Computed properties of Zr2Sn3S7Se3 (P3m1)

This crystal was modelled from Ti2Sn3S7Se3 (P3m1; itself made from SnS2 by substitution) by replacing Ti by Zr.

Method
rVV10: plane-wave DFT (our DFT code), gave the structure
HSE06+D3(BJ): hybrid DFT (our DFT code), relaxed for itself
PBE0-1/3+SOC: hybrid DFT (our DFT code), at the rVV10 geometry

Computing times, on virtual CPUs of a shared AMD EPYC server
Method | k-points | One run
rVV10 (our DFT code) | 11×11×1 | 67 s on 1 CPU
r2SCAN+D3(BJ) (our DFT code) | 11×11×1 | 65 s on 1 CPU
TASK (VASP) | 11×11×1 | not given
PBE0-1/3+SOC (our DFT code) | 6×6×1 | 7.4 min on 12 CPUs
HSE06+D3(BJ) (our DFT code) | 10×10×1 | 92 s on 8 CPUs
One run is the wall time to compute the 15-atom cell from scratch, at fixed geometry with those k-points, plus any analysis of its bands, orbitals and charges, which differs between methods.

The formation energy's elemental references include the S8 molecule. HSE06+D3(BJ) (our DFT code): In tests on layered crystals, this functional made a layer's own lattice about 1% too small, and put the layers about 3% too close. PBE0-1/3 is a global hybrid on PBE, with a third of exact exchange in place of PBE0's quarter. PBE0-1/3 typically makes a semiconductor's gap 1.1 eV too wide. The geometry comes from the rVV10 functional, which tends to make lattice constants too large, by up to about 3%.

Structure
The crystal is trigonal (P3m1). Its primitive cell in POSCAR format:
Zr2Sn3S7Se3
1.0
1.8843 0 3.2638
1.8843 0 -3.2638
0 29.6136 0
S Zr Se Sn
7 2 3 3
Direct
0.3333 0.6667 0.2571
0.6667 0.3333 0.3522
0.3333 0.6667 0.4522
0.6667 0.3333 0.5477
0.3333 0.6667 0.6477
0.3333 0.6667 0.8483
0.6667 0.3333 0.9469
0 0 0.9939
0 0 0.8012
0.3333 0.6667 0.0498
0.6667 0.3333 0.151
0.6667 0.3333 0.7454
0 0 0.2068
0 0 0.4021
0 0 0.5976

Properties
Property | Method and value
Band gap (eV) | rVV10 gives 0.57, HSE06+D3(BJ) gives 1.11, PBE0-1/3+SOC gives 2.29
Formation energy (eV/atom) | rVV10 gives −0.879, HSE06+D3(BJ) gives −1.034
Volume per atom (Å³) | rVV10 gives 24.28, HSE06+D3(BJ) gives 22.31
Bulk modulus (GPa) | rVV10 gives 37

In rVV10 the gap is indirect; the valence edge is mainly Se p and S p.

Stability
At 0 K, rVV10 finds no imaginary vibration at the zone centre.